Relaxed structures: Sn2Si

A uniaxial stress strained Sn2Si along [010]. Positive strain is tensile. The atoms and the rest of the lattice relaxed, so that the only stress is the imposed one.

Sn2Si (Imma), relaxed in PBE (VASP):
{"group": "Imma", "cell": {"a": 4.372, "b": 4.427, "c": 18.94}, "sites": [["Si", "4e", 0, 0.25, 0.7177], ["Sn", "4e", 0, 0.25, 0.0458], ["Sn", "4e", 0, 0.25, 0.36]]}

Sn2Si (Imma), relaxed in vdW-DF (SIESTA):
{"group": "Imma", "cell": {"a": 4.462, "b": 4.517, "c": 19.4}, "sites": [["Si", "4e", 0, 0.25, 0.2824], ["Sn", "4e", 0, 0.25, 0.6397], ["Sn", "4e", 0, 0.25, 0.9542]]}

Sn2Si (Imma), -0.5% uniaxial strain along [010], relaxed in r2SCAN (VASP):
{"group": "Imma", "cell": {"a": 4.335, "b": 4.358, "c": 18.763}, "sites": [["Si", "4e", 0, 0.25, 0.2826], ["Sn", "4e", 0, 0.25, 0.6391], ["Sn", "4e", 0, 0.25, 0.9542]]}

Sn2Si (Imma), -0.5% uniaxial strain along [010], relaxed in PBE (VASP):
{"group": "Imma", "cell": {"a": 4.376, "b": 4.404, "c": 18.972}, "sites": [["Si", "4e", 0, 0.25, 0.2821], ["Sn", "4e", 0, 0.25, 0.6398], ["Sn", "4e", 0, 0.25, 0.954]]}

Sn2Si (Imma), -0.5% uniaxial strain along [010], relaxed in vdW-DF (SIESTA):
{"group": "Imma", "cell": {"a": 4.466, "b": 4.494, "c": 19.428}, "sites": [["Si", "4e", 0, 0.25, 0.2822], ["Sn", "4e", 0, 0.25, 0.6396], ["Sn", "4e", 0, 0.25, 0.9541]]}

Sn2Si (Imma), +0.5% uniaxial strain along [010], relaxed in r2SCAN (VASP):
{"group": "Imma", "cell": {"a": 4.332, "b": 4.402, "c": 18.688}, "sites": [["Si", "4e", 0, 0.25, 0.2828], ["Sn", "4e", 0, 0.25, 0.6394], ["Sn", "4e", 0, 0.25, 0.9544]]}

Sn2Si (Imma), +0.5% uniaxial strain along [010], relaxed in PBE (VASP):
{"group": "Imma", "cell": {"a": 4.368, "b": 4.449, "c": 18.909}, "sites": [["Si", "4e", 0, 0.25, 0.7176], ["Sn", "4e", 0, 0.25, 0.0456], ["Sn", "4e", 0, 0.25, 0.3598]]}

Sn2Si (Imma), +0.5% uniaxial strain along [010], relaxed in vdW-DF (SIESTA):
{"group": "Imma", "cell": {"a": 4.459, "b": 4.54, "c": 19.37}, "sites": [["Si", "4e", 0, 0.25, 0.7175], ["Sn", "4e", 0, 0.25, 0.0456], ["Sn", "4e", 0, 0.25, 0.3601]]}

Sn2Si (Imma), +1% uniaxial strain along [010], relaxed in r2SCAN (VASP):
{"group": "Imma", "cell": {"a": 4.331, "b": 4.424, "c": 18.648}, "sites": [["Si", "4e", 0, 0.25, 0.2829], ["Sn", "4e", 0, 0.25, 0.6396], ["Sn", "4e", 0, 0.25, 0.9546]]}

Sn2Si (Imma), +1% uniaxial strain along [010], relaxed in PBE (VASP):
{"group": "Imma", "cell": {"a": 4.364, "b": 4.471, "c": 18.876}, "sites": [["Si", "4e", 0, 0.25, 0.2825], ["Sn", "4e", 0, 0.25, 0.6404], ["Sn", "4e", 0, 0.25, 0.9545]]}

Sn2Si (Imma), +1% uniaxial strain along [010], relaxed in vdW-DF (SIESTA):
{"group": "Imma", "cell": {"a": 4.455, "b": 4.562, "c": 19.339}, "sites": [["Si", "4e", 0, 0.25, 0.2826], ["Sn", "4e", 0, 0.25, 0.6401], ["Sn", "4e", 0, 0.25, 0.9546]]}

Sn2Si (Imma), +1% uniaxial strain along [010], other dimensions held, relaxed in r2SCAN (VASP):
{"group": "Imma", "cell": {"a": 4.333, "b": 4.424, "c": 18.727}, "sites": [["Si", "4e", 0, 0.25, 0.7171], ["Sn", "4e", 0, 0.25, 0.0454], ["Sn", "4e", 0, 0.25, 0.3605]]}

Sn2Si (Imma), +1% uniaxial strain along [010], other dimensions held, relaxed in PBE (VASP):
{"group": "C2/c", "cell": {"a": 6.251, "b": 18.939, "c": 4.371, "beta": 134.34}, "sites": [["Si", "4e", 0, 0.4675, 0.25], ["Sn", "4e", 0, 0.1097, 0.25], ["Sn", "4e", 0, 0.2045, 0.75]]}

Sn2Si (Imma), +1% uniaxial strain along [010], other dimensions held, relaxed in vdW-DF (SIESTA):
{"group": "Imma", "cell": {"a": 4.463, "b": 4.562, "c": 19.401}, "sites": [["Si", "4e", 0, 0.25, 0.2826], ["Sn", "4e", 0, 0.25, 0.64], ["Sn", "4e", 0, 0.25, 0.9545]]}
